AgCuSnTe3 (P21/m)

The starting structure is a calculated one from the Alexandria database (agm005038972).

Method
Our DFT code relaxed the cell in PBEsol, with our DFT code's soft PAW datasets, plane waves to 420 eV, Gaussian smearing of 0.1 eV. A copy was also relaxed with the machine-learned potential PET-OMat-S.

Computing times, on virtual CPUs of a shared AMD EPYC server
Method | k-points | One run
PBEsol (our DFT code) | 4×8×4 | 2.2 min on 1 CPU
r2SCAN (VASP) | 4×8×4 | not given
HSE06 (our DFT code) | 2×4×2 | 96 s on 2 CPUs
HISS (our DFT code) | 2×4×2 | 2.1 min on 2 CPUs
PET-OMat-S | n/a | under 1 s on 1 CPU
One run is the wall time to compute the 12-atom cell from scratch, at fixed geometry with those k-points, plus any analysis of its bands, orbitals and charges, which differs between methods.

PBEsol: This metal's phonons change too much with the k-mesh or smearing to give. The density of states is a broadened average over interpolated bands, and can be 20% or more from the value at the Fermi level itself.

Properties
Property | Method and value
Formation energy (eV/atom) | PBEsol gives −0.081, PET-OMat-S gives −0.105
Volume per atom (Å³) | PBEsol gives 25.35, PET-OMat-S gives 27.29
Bulk modulus (GPa) | PBEsol gives 54, PET-OMat-S gives 38
Density of states within 0.4 eV of E_F (states/eV per atom) | PBEsol gives 0.45
Shear modulus (GPa) | PBEsol gives 19, PET-OMat-S gives 15
Debye temperature from elasticity (K) | PBEsol gives 181, PET-OMat-S gives 162

It has no band gap in PBEsol.

Stability
At 0 K, PBEsol finds no imaginary vibration at the zone centre.

Structure
data_AgCuSnTe3
_symmetry_space_group_name_H-M 'P21/m'
_symmetry_Int_Tables_number 11
_cell_length_a 8.234
_cell_length_b 4.292
_cell_length_c 8.61
_cell_angle_alpha 90
_cell_angle_beta 91.64
_cell_angle_gamma 90
loop_
_atom_site_label
_atom_site_fract_x
_atom_site_fract_y
_atom_site_fract_z
Cu1 0.5786 0.25 0.011
Ag1 0.1351 0.25 0.6699
Sn1 0.3648 0.75 0.3156
Te1 0.0973 0.25 0.3369
Te2 0.2473 0.25 0.9924
Te3 0.626 0.25 0.3318